Relaxed structures: MgCdZnO3

Films of MgCdZnO3 with (100) faces were cut to different thicknesses. Each has the bulk's composition, and bare surfaces. Indices refer to the conventional cell of the ordered crystal (Imm2). On the tetragonal axes of the simpler crystal in which Mg and Zn aren't told apart, (100) is of the type {100}. The in-plane lattice was held at the bulk's, and all atoms relaxed.

The (100) surface of MgCdZnO3 (Imm2), 5.0 Å film, relaxed in PBEsol (Quantum ESPRESSO):
18
Lattice="3.3384 0 0 0 14.206 0 0 0 16.3311" pbc="T T F"
O 0 1.446 6.426
O 0 5.793 6.546
O 0 10.758 6.516
Cd 1.669 7.026 6.634
Zn 1.669 2.248 6.728
Mg 1.669 11.602 6.662
Cd 0 0.058 8.166
O 1.669 3.587 8.166
Mg 0 4.664 8.166
O 1.669 8.604 8.166
Zn 0 9.667 8.166
O 1.669 12.874 8.166
Zn 1.669 2.248 9.603
Cd 1.669 7.026 9.697
Mg 1.669 11.602 9.669
O 0 5.793 9.785
O 0 10.758 9.815
O 0 1.446 9.905

The (100) surface of MgCdZnO3 (Imm2), 6.7 Å film, relaxed in PBEsol (Quantum ESPRESSO):
24
Lattice="3.3384 0 0 0 14.206 0 0 0 17.9967" pbc="T T F"
O 0 1.466 6.429
O 0 5.808 6.519
O 0 10.716 6.53
Cd 1.669 7.033 6.641
Mg 1.669 11.551 6.727
Zn 1.669 2.25 6.797
Cd 0 0.025 8.072
Mg 0 4.673 8.095
Zn 0 9.609 8.129
O 1.669 3.611 8.178
O 1.669 8.551 8.185
O 1.669 12.839 8.187
O 0 1.448 9.812
O 0 5.736 9.81
O 0 10.714 9.819
Zn 1.669 2.506 9.868
Cd 1.669 7.128 9.925
Mg 1.669 11.776 9.901
Zn 0 9.353 11.2
Mg 0 4.448 11.269
Cd 0 14.136 11.356
O 1.669 3.613 11.467
O 1.669 12.911 11.478
O 1.669 8.569 11.568

The (100) surface of MgCdZnO3 (Imm2), 8.3 Å film, relaxed in PBEsol (Quantum ESPRESSO):
30
Lattice="3.3384 0 0 0 14.206 0 0 0 19.6622" pbc="T T F"
O 0 1.473 6.405
O 0 10.711 6.533
O 0 5.775 6.55
Cd 1.669 7.004 6.629
Mg 1.669 11.545 6.703
Zn 1.669 2.253 6.771
Cd 0 0.041 8.065
Mg 0 4.651 8.144
O 1.669 8.557 8.145
O 1.669 3.582 8.189
Zn 0 9.62 8.156
O 1.669 12.85 8.153
O 0 1.385 9.831
Zn 1.669 2.47 9.831
O 0 5.715 9.831
Cd 1.669 7.129 9.831
O 0 10.715 9.831
Mg 1.669 11.793 9.831
O 1.669 3.582 11.473
Mg 0 4.651 11.518
O 1.669 8.557 11.517
Zn 0 9.62 11.506
O 1.669 12.85 11.509
Cd 0 0.041 11.597
Zn 1.669 2.253 12.892
Cd 1.669 7.004 13.033
Mg 1.669 11.545 12.959
O 0 5.775 13.112
O 0 10.711 13.13
O 0 1.473 13.257

The (100) surface of MgCdZnO3 (Imm2), 10.0 Å film, relaxed in PBEsol (Quantum ESPRESSO):
36
Lattice="3.3384 0 0 0 14.206 0 0 0 21.3278" pbc="T T F"
O 0 1.469 6.411
O 0 5.761 6.535
O 0 10.723 6.533
Cd 1.669 6.989 6.619
Mg 1.669 11.552 6.716
Zn 1.669 2.248 6.788
Cd 0 0.029 8.06
Mg 0 4.643 8.132
O 1.669 8.549 8.125
Zn 0 9.609 8.137
O 1.669 3.581 8.2
O 1.669 12.84 8.181
O 0 1.407 9.806
O 0 5.722 9.813
Cd 1.669 7.135 9.829
O 0 10.688 9.827
Zn 1.669 2.486 9.868
Mg 1.669 11.766 9.86
Cd 0 0.032 11.499
O 1.669 3.585 11.501
Mg 0 4.663 11.468
O 1.669 8.51 11.522
Zn 0 9.589 11.46
O 1.669 12.825 11.515
O 0 5.737 13.147
O 0 10.684 13.128
O 0 1.446 13.202
Zn 1.669 2.506 13.19
Mg 1.669 11.746 13.195
Cd 1.669 7.132 13.268
Zn 0 9.351 14.539
Mg 0 4.449 14.612
Cd 0 14.092 14.709
O 1.669 3.62 14.794
O 1.669 12.864 14.793
O 1.669 8.572 14.917
